Relaxed structures: LaYCu2O4

In LaYCu2O4, every O atom was replaced by S or Se. Each began in the structure of LaYCu2O4, and the atoms and the lattice relaxed within its symmetry.

LaYCu2O4 (P-3m1), relaxed in LDA (Quantum ESPRESSO):
{"group": "P-3m1", "cell": {"a": 3.644, "c": 11.125}, "sites": [["Cu", "2d", "1/3", "2/3", 0.2573], ["La", "1a", 0, 0, 0], ["O", "2d", "1/3", "2/3", 0.0977], ["O", "2d", "1/3", "2/3", 0.4169], ["Y", "1b", 0, 0, 0.5]]}

LaYCu2O4 (P-3m1), relaxed in r2SCAN+D3(BJ) (our DFT code):
{"group": "P-3m1", "cell": {"a": 3.681, "c": 11.294}, "sites": [["Cu", "2d", "1/3", "2/3", 0.2572], ["La", "1a", 0, 0, 0], ["O", "2d", "1/3", "2/3", 0.0981], ["O", "2d", "1/3", "2/3", 0.4162], ["Y", "1b", 0, 0, 0.5]]}

LaYCu2O4 (P-3m1), relaxed in TM (VASP):
{"group": "P-3m1", "cell": {"a": 3.686, "c": 11.357}, "sites": [["Cu", "2d", "1/3", "2/3", 0.2566], ["La", "1a", 0, 0, 0], ["O", "2d", "1/3", "2/3", 0.0967], ["O", "2d", "1/3", "2/3", 0.4167], ["Y", "1b", 0, 0, 0.5]]}

LaYCu2O4 (P-3m1), relaxed in BLYP (SIESTA):
{"group": "P-3m1", "cell": {"a": 3.761, "c": 11.589}, "sites": [["Cu", "2d", "1/3", "2/3", 0.2567], ["La", "1a", 0, 0, 0], ["O", "2d", "1/3", "2/3", 0.0971], ["O", "2d", "1/3", "2/3", 0.4163], ["Y", "1b", 0, 0, 0.5]]}

LaYCu2S4 (P-3m1), relaxed in PBEsol (our DFT code):
{"group": "P-3m1", "cell": {"a": 4.217, "c": 13.913}, "sites": [["Cu", "2d", "1/3", "2/3", 0.2554], ["La", "1a", 0, 0, 0], ["S", "2d", "1/3", "2/3", 0.1046], ["S", "2d", "1/3", "2/3", 0.4065], ["Y", "1b", 0, 0, 0.5]]}

LaYCu2S4 (P-3m1), relaxed in LDA (Quantum ESPRESSO):
{"group": "P-3m1", "cell": {"a": 4.173, "c": 13.81}, "sites": [["Cu", "2d", "1/3", "2/3", 0.2557], ["La", "1a", 0, 0, 0], ["S", "2d", "1/3", "2/3", 0.1054], ["S", "2d", "1/3", "2/3", 0.4064], ["Y", "1b", 0, 0, 0.5]]}

LaYCu2S4 (P-3m1), relaxed in BLYP (SIESTA):
{"group": "P-3m1", "cell": {"a": 4.349, "c": 14.319}, "sites": [["Cu", "2d", "1/3", "2/3", 0.2558], ["La", "1a", 0, 0, 0], ["S", "2d", "1/3", "2/3", 0.1041], ["S", "2d", "1/3", "2/3", 0.4078], ["Y", "1b", 0, 0, 0.5]]}

LaYCu2Se4 (P-3m1), relaxed in PBEsol (our DFT code):
{"group": "P-3m1", "cell": {"a": 4.356, "c": 14.792}, "sites": [["Cu", "2d", "1/3", "2/3", 0.2552], ["La", "1a", 0, 0, 0], ["Se", "2d", "1/3", "2/3", 0.1051], ["Se", "2d", "1/3", "2/3", 0.4056], ["Y", "1b", 0, 0, 0.5]]}

LaYCu2Se4 (P-3m1), relaxed in LDA (Quantum ESPRESSO):
{"group": "P-3m1", "cell": {"a": 4.304, "c": 14.682}, "sites": [["Cu", "2d", "1/3", "2/3", 0.2555], ["La", "1a", 0, 0, 0], ["Se", "2d", "1/3", "2/3", 0.1059], ["Se", "2d", "1/3", "2/3", 0.4054], ["Y", "1b", 0, 0, 0.5]]}

LaYCu2Se4 (P-3m1), relaxed in r2SCAN+D3(BJ) (our DFT code):
{"group": "P-3m1", "cell": {"a": 4.357, "c": 14.934}, "sites": [["Cu", "2d", "1/3", "2/3", 0.2555], ["La", "1a", 0, 0, 0], ["Se", "2d", "1/3", "2/3", 0.1064], ["Se", "2d", "1/3", "2/3", 0.4048], ["Y", "1b", 0, 0, 0.5]]}

LaYCu2Se4 (P-3m1), relaxed in BLYP (SIESTA):
{"group": "P-3m1", "cell": {"a": 4.5, "c": 15.245}, "sites": [["Cu", "2d", "1/3", "2/3", 0.2555], ["La", "1a", 0, 0, 0], ["Se", "2d", "1/3", "2/3", 0.1039], ["Se", "2d", "1/3", "2/3", 0.4072], ["Y", "1b", 0, 0, 0.5]]}
